Monoclinic Cs2ThAu2Te4 from first principles

This crystal was built from K2ThAu2Te4 (C2/m) by replacing K by Cs.

Structure relaxed by PBEsol in our DFT code. Also run on that structure: the hybrid HSE06 (our DFT code). Relaxed separately: the machine-learned potential PET-MAD-S 1.6 and r2SCAN (our DFT code).

Computing times, on virtual CPUs of a shared AMD EPYC server
Method | k-points | One run
PBEsol (our DFT code) | 6×4×6 | 79 s on 1 CPU
r2SCAN (our DFT code) | 6×4×6 | 85 s on 1 CPU
MS0 (VASP) | 6×4×6 | not given
HSE06 (our DFT code) | 3×2×3 | 66 s on 2 CPUs
r2SCAN50 (our DFT code) | 3×2×3 | 2.3 min on 2 CPUs
PET-MAD-S 1.6 | n/a | under 1 s on 1 CPU
One run is the wall time to compute the 9-atom cell from scratch, at fixed geometry with those k-points, plus any analysis of its bands, orbitals and charges, which differs between methods.

Spin-orbit coupling is left out of the properties listed below, though the crystal holds Te and Th.

The crystal is monoclinic (C2/m). Its primitive cell in extended XYZ format, in Å:
9
Lattice="0 4.5874 0 -3.7657 0 7.3491 9.8544 -2.2937 -0.0157" pbc="T T T"
Cs 0.354 0 4.932
Cs 5.734 2.294 2.401
Te 2.768 0 1.653
Te 3.321 2.294 5.681
Te -0.89 2.294 1.979
Te 6.979 0 5.355
Au 3.783 0 6.997
Au 2.305 2.294 0.336
Th 0 0 0

At 0 K, PBEsol finds no imaginary vibration at the zone centre.

Property | PBEsol | HSE06 | PET-MAD-S 1.6 | r2SCAN
Band gap (eV) | 0.84 | 1.37 | n/a | 1.20
Formation energy (eV/atom) | −0.878 | n/a | −1.100 | −1.073
Volume per atom (Å³) | 36.88 | n/a | 39.28 | 39.18
Bulk modulus (GPa) | 18 | n/a | 18 | 19
Harmonic-mean electron mass (m_e) | 0.451 | n/a | n/a | 0.524
Shear modulus (GPa) | 8 | n/a | 8 | 8
Debye temperature from elasticity (K) | 108 | n/a | 110 | 111
Highest TO phonon at Γ (cm⁻¹) | 156 | n/a | 155 | 151

In PBEsol the gap is nearly direct; the conduction edge is mainly Th d. r2SCAN50 typically makes a semiconductor's gap 2.2 eV too wide. The hybrid r2SCAN50 in our DFT code disagrees on the band gap, giving 3.38 eV.